Relaxed structures: Sr3P4

In Sr3P4, every P atom was replaced by As or Sb. Each began in the structure of Sr3P4, and the atoms and the lattice relaxed within its symmetry.

Sr3As4 (Fdd2), relaxed in r2SCAN (VASP):
{"group": "Fdd2", "cell": {"a": 14.941, "b": 17.965, "c": 6.013}, "sites": [["As", "16b", 0.0856, 0.4978, 0.2666], ["As", "16b", 0.0863, 0.3294, 0.7475], ["Sr", "8a", 0, 0, 0.2664], ["Sr", "16b", 0.0022, 0.1672, 0.7393]]}

Sr3Sb4 (Fdd2), relaxed in PBEsol (VASP):
{"group": "Fdd2", "cell": {"a": 15.833, "b": 18.888, "c": 6.286}, "sites": [["Sb", "16b", 0.0791, 0.1673, 0.7701], ["Sb", "16b", 0.0924, 0.0081, 0.2107], ["Sr", "8a", 0, 0, 0.718], ["Sr", "16b", 0.0073, 0.3345, 0.7736]]}

Sr3As4 (Fdd2), held on the lattice of Sr3P4, relaxed in r2SCAN (VASP):
{"group": "Fdd2", "cell": {"a": 14.33, "b": 17.429, "c": 5.86}, "sites": [["As", "16b", 0.0832, 0.1689, 0.7556], ["As", "16b", 0.0878, 0.0026, 0.2323], ["Sr", "8a", 0, 0, 0.7364], ["Sr", "16b", 0.0017, 0.3333, 0.7572]]}

Sr3As4 (Fdd2), held on the lattice of Sr3P4, relaxed in PBEsol (VASP):
{"group": "Fdd2", "cell": {"a": 14.139, "b": 17.203, "c": 5.789}, "sites": [["As", "16b", 0.0812, 0.1683, 0.7576], ["As", "16b", 0.0891, 0.0034, 0.2303], ["Sr", "8a", 0, 0, 0.7351], ["Sr", "16b", 0.0021, 0.3339, 0.7579]]}
